Computed properties of BaSr2Sc2O6 (I4/mmm)

The starting structure is a calculated one from the Open Quantum Materials Database.

How was it computed?
We optimised the atoms and lattice with plane-wave HSE06 in our DFT code, keeping the symmetry. For comparison we relaxed it with r2SCAN (our DFT code) and the machine-learned potential SevenNet-l3i5.

Computing times, on virtual CPUs of a shared AMD EPYC server
Method | k-points | One run
HSE06 (our DFT code) | 6×6×6 | 45 s on 4 CPUs
r2SCAN (our DFT code) | 6×6×6 | 56 s on 1 CPU
r2SCAN+D3(BJ)-ATM (our DFT code) | 6×6×6 | 32 s on 1 CPU
SCAN+rVV10 (VASP) | 6×6×6 | not given
HSEsol (our DFT code) | 4×4×4 | 44 s on 2 CPUs
SevenNet-l3i5 | n/a | under 1 s on 1 CPU
One run is the wall time to compute the 11-atom cell from scratch, at fixed geometry with those k-points, plus any analysis of its bands, orbitals and charges, which differs between methods. Semilocal runs correct the energies, forces and stresses of HSEsol (our DFT code) for a coarse k-mesh, and a single run's time leaves them out.

Where are the atoms?
The crystal is tetragonal (I4/mmm). Its primitive cell in extended XYZ format, in Å:
11
Lattice="0 -4.0916 0 -4.0916 0 0 2.0458 2.0458 -10.329" pbc="T T T"
O -2.046 -2.046 -4.152
O 0 0 -6.177
O -2.046 0 -8.484
O 0 -2.046 -1.845
O 0 -2.046 -8.484
O -2.046 0 -1.845
Sc -2.046 -2.046 -2.224
Sc 0 0 -8.105
Sr -2.046 -2.046 -6.553
Sr 0 0 -3.776
Ba 0 0 0

Ba has 8 O at 2.75 Å; Sc has 5 O at 1.93 to 2.08 Å.

What does the calculation predict?
Property | Method and value
Band gap (eV) | HSE06 gives 3.38, r2SCAN gives 2.35
Formation energy (eV/atom) | HSE06 gives −3.162, r2SCAN gives −3.336, SevenNet-l3i5 gives −3.058
Volume per atom (Å³) | HSE06 gives 15.72, r2SCAN gives 15.78, SevenNet-l3i5 gives 16.30
Bulk modulus (GPa) | SevenNet-l3i5 gives 96
Harmonic-mean electron mass (m_e) | r2SCAN gives 1.064
Harmonic-mean hole mass (m_e) | r2SCAN gives 1.37

In HSE06 the gap is direct.

What is known of its stability?
At 0 K, PBEsol in our DFT code finds no imaginary vibration at the zone centre, though SevenNet-l3i5 finds it unstable, with imaginary vibration in a supercell of 44 atoms (down to 84i cm⁻¹).